Relaxed structures: SrCo2Al9

In SrCo2Al9, every Co atom was replaced by Ni, Cu or Pt. Each began in the structure of SrCo2Al9, and the atoms and the lattice relaxed within its symmetry.

SrCo2Al9 (P6/mmm), relaxed in WC (GPAW):
{"group": "P6/mmm", "cell": {"a": 7.867, "c": 3.881}, "sites": [["Al", "3f", 0, 0.5, 0], ["Al", "6m", 0.2141, 0.4283, 0.5], ["Co", "2c", "1/3", "2/3", 0], ["Sr", "1a", 0, 0, 0]]}

SrCo2Al9 (P6/mmm), relaxed in TM (VASP):
{"group": "P6/mmm", "cell": {"a": 7.83, "c": 3.854}, "sites": [["Al", "3f", 0, 0.5, 0], ["Al", "6m", 0.2142, 0.4284, 0.5], ["Co", "2c", "1/3", "2/3", 0], ["Sr", "1a", 0, 0, 0]]}

SrNi2Al9 (P6/mmm), relaxed in WC (GPAW):
{"group": "P6/mmm", "cell": {"a": 7.881, "c": 3.9}, "sites": [["Al", "3f", 0, 0.5, 0], ["Al", "6m", 0.2115, 0.4231, 0.5], ["Ni", "2c", "1/3", "2/3", 0], ["Sr", "1a", 0, 0, 0]]}

SrNi2Al9 (P6/mmm), relaxed in TM (VASP):
{"group": "P6/mmm", "cell": {"a": 7.844, "c": 3.868}, "sites": [["Al", "3f", 0, 0.5, 0], ["Al", "6m", 0.2117, 0.4235, 0.5], ["Ni", "2c", "1/3", "2/3", 0], ["Sr", "1a", 0, 0, 0]]}

SrCu2Al9 (P6/mmm), relaxed in WC (GPAW):
{"group": "P6/mmm", "cell": {"a": 8.025, "c": 3.906}, "sites": [["Al", "3f", 0, 0.5, 0], ["Al", "6m", 0.2076, 0.4153, 0.5], ["Cu", "2c", "1/3", "2/3", 0], ["Sr", "1a", 0, 0, 0]]}

SrCu2Al9 (P6/mmm), relaxed in r2SCAN+rVV10 (our DFT code):
{"group": "P6/mmm", "cell": {"a": 8.004, "c": 3.906}, "sites": [["Al", "3f", 0, 0.5, 0], ["Al", "6m", 0.2092, 0.4184, 0.5], ["Cu", "2c", "1/3", "2/3", 0], ["Sr", "1a", 0, 0, 0]]}

SrCu2Al9 (P6/mmm), relaxed in HSE06 (our DFT code):
{"group": "P6/mmm", "cell": {"a": 8.051, "c": 3.936}, "sites": [["Al", "3f", 0, 0.5, 0], ["Al", "6m", 0.2082, 0.4164, 0.5], ["Cu", "2c", "1/3", "2/3", 0], ["Sr", "1a", 0, 0, 0]]}

SrPt2Al9 (P6/mmm), unstable to distortion according to a learned potential, relaxed in WC (GPAW):
{"group": "P6/mmm", "cell": {"a": 8.176, "c": 3.974}, "sites": [["Al", "3f", 0, 0.5, 0], ["Al", "6m", 0.2053, 0.4107, 0.5], ["Pt", "2c", "1/3", "2/3", 0], ["Sr", "1a", 0, 0, 0]]}

SrPt2Al9 (P6/mmm), unstable to distortion according to a learned potential, relaxed in r2SCAN+rVV10 (our DFT code):
{"group": "P6/mmm", "cell": {"a": 8.14, "c": 4.001}, "sites": [["Al", "3f", 0, 0.5, 0], ["Al", "6m", 0.2069, 0.4138, 0.5], ["Pt", "2c", "1/3", "2/3", 0], ["Sr", "1a", 0, 0, 0]]}

SrPt2Al9 (P6/mmm), unstable to distortion according to a learned potential, relaxed in HSE06 (our DFT code):
{"group": "P6/mmm", "cell": {"a": 8.146, "c": 4.014}, "sites": [["Al", "3f", 0, 0.5, 0], ["Al", "6m", 0.2067, 0.4134, 0.5], ["Pt", "2c", "1/3", "2/3", 0], ["Sr", "1a", 0, 0, 0]]}

SrPt2Al9 (P6/mmm), held on the lattice of SrCo2Al9, relaxed in WC (GPAW):
{"group": "P6/mmm", "cell": {"a": 7.868, "c": 3.88}, "sites": [["Al", "3f", 0, 0.5, 0], ["Al", "6m", 0.2021, 0.4043, 0.5], ["Pt", "2c", "1/3", "2/3", 0], ["Sr", "1a", 0, 0, 0]]}

SrPt2Al9 (P6/mmm), held on the lattice of SrCo2Al9, relaxed in r2SCAN+rVV10 (our DFT code):
{"group": "P6/mmm", "cell": {"a": 7.84, "c": 3.891}, "sites": [["Al", "3f", 0, 0.5, 0], ["Al", "6m", 0.2036, 0.4071, 0.5], ["Pt", "2c", "1/3", "2/3", 0], ["Sr", "1a", 0, 0, 0]]}

SrPt2Al9 (P6/mmm), held on the lattice of SrCo2Al9, relaxed in HSE06 (our DFT code):
{"group": "P6/mmm", "cell": {"a": 7.84, "c": 3.883}, "sites": [["Al", "3f", 0, 0.5, 0], ["Al", "6m", 0.203, 0.406, 0.5], ["Pt", "2c", "1/3", "2/3", 0], ["Sr", "1a", 0, 0, 0]]}
